Relaxed structures: CaIr2Sn2

In CaIr2Sn2, one Ca atom in 6 was replaced by Sr or Zr. All runs used one cell of 30 atoms, in which the atoms and the lattice relaxed.

CaIr2Sn2 (Cmme), relaxed in r2SCAN:
{"group": "Cmme", "cell": {"a": 6.225, "b": 6.234, "c": 11.041}, "sites": [["Ca", "4g", 0, 0.25, 0.2392], ["Ir", "4a", 0.25, 0, 0], ["Ir", "4g", 0, 0.25, 0.6343], ["Sn", "4b", 0.25, 0, 0.5], ["Sn", "4g", 0, 0.25, 0.8702]]}

CaIr2Sn2 (Cmme), relaxed in PBEsol:
{"group": "Cmme", "cell": {"a": 6.171, "b": 6.179, "c": 11.069}, "sites": [["Ca", "4g", 0, 0.25, 0.2385], ["Ir", "4a", 0.25, 0, 0], ["Ir", "4g", 0, 0.25, 0.635], ["Sn", "4b", 0.25, 0, 0.5], ["Sn", "4g", 0, 0.25, 0.8693]]}

Sr substituting for Ca in CaIr2Sn2 (Cmme), 1 in 6, relaxed in r2SCAN:
{"group": "Cmm2", "cell": {"a": 6.26, "b": 18.747, "c": 11.022}, "sites": [["Ca", "2b", 0, 0.5, 0.7604], ["Ca", "4e", 0, 0.1666, 0.7611], ["Ca", "4e", 0, 0.3335, 0.2389], ["Ir", "2a", 0, 0, 0.6317], ["Ir", "2b", 0, 0.5, 0.3661], ["Ir", "4c", 0.25, 0.25, 0.9998], ["Ir", "4e", 0, 0.1687, 0.3666], ["Ir", "4e", 0, 0.3335, 0.6349], ["Ir", "8f", 0.2495, 0.0837, 0.9985], ["Sn", "2a", 0, 0, 0.8689], ["Sn", "2b", 0, 0.5, 0.1275], ["Sn", "4c", 0.25, 0.25, 0.5025], ["Sn", "4e", 0, 0.1672, 0.1292], ["Sn", "4e", 0, 0.333, 0.8703], ["Sn", "8f", 0.2493, 0.4159, 0.4999], ["Sr", "2a", 0, 0, 0.2447]]}

Sr substituting for Ca in CaIr2Sn2 (Cmme), 1 in 6, relaxed in PBEsol:
{"group": "Cmm2", "cell": {"a": 6.204, "b": 18.587, "c": 11.046}, "sites": [["Ca", "2b", 0, 0.5, 0.761], ["Ca", "4e", 0, 0.1667, 0.762], ["Ca", "4e", 0, 0.3335, 0.2382], ["Ir", "2a", 0, 0, 0.6319], ["Ir", "2b", 0, 0.5, 0.3649], ["Ir", "4c", 0.25, 0.25, 0.0001], ["Ir", "4e", 0, 0.1692, 0.3661], ["Ir", "4e", 0, 0.334, 0.6358], ["Ir", "8f", 0.2491, 0.0836, 0.9985], ["Sn", "2a", 0, 0, 0.8676], ["Sn", "2b", 0, 0.5, 0.1283], ["Sn", "4c", 0.25, 0.25, 0.5035], ["Sn", "4e", 0, 0.167, 0.1303], ["Sn", "4e", 0, 0.333, 0.8697], ["Sn", "8f", 0.2494, 0.416, 0.4992], ["Sr", "2a", 0, 0, 0.2445]]}

Zr substituting for Ca in CaIr2Sn2 (Cmme), 1 in 6, relaxed in r2SCAN:
30
Lattice="4.352 4.352 0.0869 -8.68 4.328 -0.0435 0.1126 0.1126 11.1447" pbc="T T T"
Ir 2.139 2.162 0.124
Ir -4.372 4.321 0.08
Ir 4.291 4.308 0.194
Ir -2.225 6.472 0.15
Sn -0.065 2.199 1.535
Sn -4.454 6.408 1.631
Sn 0.018 6.468 1.578
Zr -6.725 4.136 1.99
Ca -2.158 4.335 2.737
Ca 2.154 4.376 2.781
Ir 0.035 2.012 4.12
Ir -3.814 7.048 4.096
Ir -0.169 6.568 4.164
Sn -4.212 4.57 5.264
Sn -6.291 6.649 5.264
Sn -2.263 2.115 5.519
Sn -0.066 4.27 5.562
Sn -8.489 4.503 5.915
Sn -2.007 6.725 6.002
Ir -2.275 4.323 7.06
Ir 2.142 4.258 7.103
Ir -6.125 4.736 7.128
Ca -4.232 2.258 8.483
Ca 0.077 2.301 8.526
Ca -4.24 6.622 8.635
Sn -6.432 4.43 9.712
Sn -2.097 4.438 9.679
Sn 2.256 4.436 9.723
Ir -2.081 2.246 11.128
Ir 0.065 4.452 11.171

Zr substituting for Ca in CaIr2Sn2 (Cmme), 1 in 6, relaxed in PBEsol:
30
Lattice="4.3038 4.3038 0.0899 -8.5766 4.2728 -0.0449 0.115 0.115 11.1552" pbc="T T T"
Ir 2.14 2.159 0.143
Ir -4.297 4.292 0.098
Ir -2.202 6.388 0.143
Ir 4.236 4.254 0.188
Sn -0.062 2.165 1.539
Sn 0.013 6.394 1.584
Sn -4.379 6.35 1.689
Zr -6.611 4.118 1.999
Ca -2.124 4.266 2.72
Ca 2.113 4.332 2.765
Ir 0.033 1.897 4.106
Ir -3.691 7.038 4.121
Ir -0.255 6.489 4.151
Sn -4.152 4.533 5.206
Sn -6.196 6.577 5.206
Sn -2.281 2.047 5.482
Sn -0.106 4.175 5.527
Sn -8.378 4.458 6.006
Sn -1.967 6.655 6.096
Ir -2.288 4.23 7.057
Ir 2.078 4.169 7.102
Ir -5.99 4.739 7.152
Ca -4.173 2.238 8.515
Ca 0.086 2.283 8.56
Ca -4.174 6.555 8.678
Sn -6.338 4.391 9.725
Sn -2.065 4.393 9.661
Sn 2.241 4.391 9.706
Ir -2.053 2.224 11.129
Ir 0.071 4.403 11.174
